Relaxed structures: Al3PAsSb

A uniaxial stress strained Al3PAsSb along [11-20]. Positive strain is tensile. Indices refer to the conventional cell of the ordered crystal (P3m1). The atoms and the rest of the lattice relaxed, so that the only stress is the imposed one.

Al3PAsSb (P3m1), -2% uniaxial strain along [11-20], relaxed in PBE (VASP):
{"group": "Cm", "cell": {"a": 7.166, "b": 4.03, "c": 10.145, "beta": 90.44}, "sites": [["Al", "2a", 0.0016, 0, 0.977], ["Al", "2a", 0.1669, 0.5, 0.6724], ["Al", "2a", 0.3343, 0, 0.3474], ["As", "2a", 0.1658, 0.5, 0.4275], ["P", "2a", 0.4989, 0.5, 0.7421], ["Sb", "2a", 0.3326, 0, 0.0836]]}

Al3PAsSb (P3m1), -1% uniaxial strain along [11-20], relaxed in PBE (VASP):
{"group": "Cm", "cell": {"a": 7.145, "b": 4.072, "c": 10.128, "beta": 90.22}, "sites": [["Al", "2a", 0.0008, 0, 0.9773], ["Al", "2a", 0.1668, 0.5, 0.6726], ["Al", "2a", 0.3338, 0, 0.3476], ["As", "2a", 0.1662, 0.5, 0.4272], ["P", "2a", 0.4994, 0.5, 0.7419], ["Sb", "2a", 0.333, 0, 0.0833]]}

Al3PAsSb (P3m1), +1% uniaxial strain along [11-20], relaxed in PBE (VASP):
{"group": "Cm", "cell": {"a": 7.101, "b": 4.154, "c": 10.094, "beta": 90.23}, "sites": [["Al", "2a", 0.0008, 0, 0.978], ["Al", "2a", 0.1671, 0.5, 0.348], ["Al", "2a", 0.3334, 0, 0.673], ["As", "2a", 0.3329, 0, 0.4267], ["P", "2a", 0.4994, 0.5, 0.7417], ["Sb", "2a", 0.1663, 0.5, 0.0826]]}

Al3PAsSb (P3m1), +2% uniaxial strain along [11-20], relaxed in PBE (VASP):
{"group": "Cm", "cell": {"a": 7.079, "b": 4.195, "c": 10.076, "beta": 90.47}, "sites": [["Al", "2a", 0.0016, 0, 0.9783], ["Al", "2a", 0.1676, 0.5, 0.3482], ["Al", "2a", 0.3335, 0, 0.6732], ["As", "2a", 0.3325, 0, 0.4265], ["P", "2a", 0.4989, 0.5, 0.7415], ["Sb", "2a", 0.1659, 0.5, 0.0823]]}

Al3PAsSb (P3m1), +2% uniaxial strain along [11-20], other dimensions held, relaxed in PBE (VASP):
{"group": "Cm", "cell": {"a": 7.123, "b": 4.195, "c": 10.111, "beta": 90.0}, "sites": [["Al", "2a", 0.0012, 0, 0.0216], ["Al", "2a", 0.1678, 0.5, 0.6519], ["Al", "2a", 0.3335, 0, 0.3269], ["As", "2a", 0.3329, 0, 0.5735], ["P", "2a", 0.4991, 0.5, 0.2582], ["Sb", "2a", 0.1655, 0.5, 0.9179]]}
